Relaxed structures: HfTaSi2

One point defect at a time was put into HfTaSi2: Si vacancy; Ta vacancy; Si interstitial. The perfect cell has 28 atoms. Its lattice was held, and the atoms relaxed.

A neutral Si vacancy in HfTaSi2 (R-3m), 28-atom cell, relaxed in PBEsol (VASP):
{"group": "R3", "cell": {"a": 9.691, "c": 18.106}, "sites": [["Hf", "3a", 0, 0, 0.0709], ["Hf", "9b", 0.0458, 0.2363, 0.7378], ["Hf", "9b", 0.1423, 0.7142, 0.0719], ["Si", "3a", 0, 0, 0.3167], ["Si", "9b", 0.0442, 0.2371, 0.9856], ["Si", "9b", 0.0501, 0.2387, 0.4913], ["Si", "9b", 0.1397, 0.7127, 0.3172], ["Si", "9b", 0.1423, 0.714, 0.8248], ["Ta", "3a", 0, 0, 0.5722], ["Ta", "9b", 0.0443, 0.24, 0.2369], ["Ta", "9b", 0.1388, 0.7123, 0.5729]]}

A neutral Si interstitial in HfTaSi2 (R-3m), 28-atom cell, relaxed in PBEsol (VASP):
{"group": "R3", "cell": {"a": 9.691, "c": 18.106}, "sites": [["Hf", "3a", 0, 0, 0.4476], ["Hf", "9b", 0.1384, 0.4445, 0.83], ["Hf", "9b", 0.142, 0.7851, 0.5076], ["Si", "3a", 0, 0, 0.2436], ["Si", "3a", 0, 0, 0.7734], ["Si", "3a", 0, 0, 0.8966], ["Si", "9b", 0.0338, 0.7676, 0.0848], ["Si", "9b", 0.0452, 0.2502, 0.945], ["Si", "9b", 0.0873, 0.414, 0.0571], ["Si", "9b", 0.1874, 0.0896, 0.5737], ["Ta", "3a", 0, 0, 0.0336], ["Ta", "9b", 0.0211, 0.7925, 0.3097], ["Ta", "9b", 0.0981, 0.5367, 0.3526]]}
